Crystal record: ZnSnGeO5 (C2/c)

ZnSnGeO5 was modelled from CdSnGeO5 (C2/c) by replacing Cd by Zn.

We optimised the atoms and lattice with plane-wave r2SCAN in VASP, keeping the symmetry. We then ran the hybrid HSE06 (VASP) on the result. For comparison we relaxed it with PBEsol (GPAW) and the machine-learned potential SevenNet-l3i5.

Computing times, on virtual CPUs of a shared Intel Xeon server
Method | k-points | One run
r2SCAN (VASP) | 5×5×4 | not given
r2SCAN (GPAW) | 5×5×4 | 82 min on 8 CPUs
PBEsol (GPAW) | 5×5×4 | 9.8 min on 8 CPUs
LAK (VASP) | 5×5×4 | not given
HLE17 (VASP) | 5×5×4 | not given
RS-DDH (VASP) | 3×3×2 | not given
HSE06 (VASP) | 3×3×2 | not given
SevenNet-l3i5 | n/a | 1.3 s on 1 CPU
One run is the wall time to compute the 16-atom cell from scratch, at fixed geometry with those k-points, plus any analysis of its bands, orbitals and charges, which differs between methods. One run of RS-DDH (VASP) leaves out the run for its permittivity.

An atom moved by 0.9 Å as the cell relaxed, so its bonds may not be those that it was built with.

The crystal is monoclinic, C2/c (No. 15), with a = 7.640 Å, b = 8.367 Å, c = 7.481 Å, β = 119.4°. Its sites are O 4e (0, 0.085, 1/4), 8f (0.499, 0.257, 0.053), 8f (0.310, 0.005, 0.655); Ge 4e (0, 0.644, 1/4); Zn 4e (0, 0.311, 1/4); Sn 4a (0, 0, 0). Zn has 5 O at 1.89 to 2.34 Å; Sn has 6 O at 2.00 to 2.07 Å; Ge has 4 O at 1.75 to 1.78 Å.

Method | Band gap (eV) | Formation energy (eV/atom) | Volume per atom (Å³) | Harmonic-mean electron mass (m_e)
r2SCAN | 2.54 | −1.789 | 13.02 | 0.282
HSE06 | 3.76 | n/a | n/a | n/a
PBEsol | 1.80 | −1.628 | 13.05 | n/a
SevenNet-l3i5 | n/a | −1.571 | 13.54 | n/a

In r2SCAN the gap is direct; the valence edge is mainly O p; the conduction edge is mainly O s and Sn s.

At 0 K, SevenNet-l3i5 finds it unstable, with imaginary vibration at the zone centre (down to 33i cm⁻¹).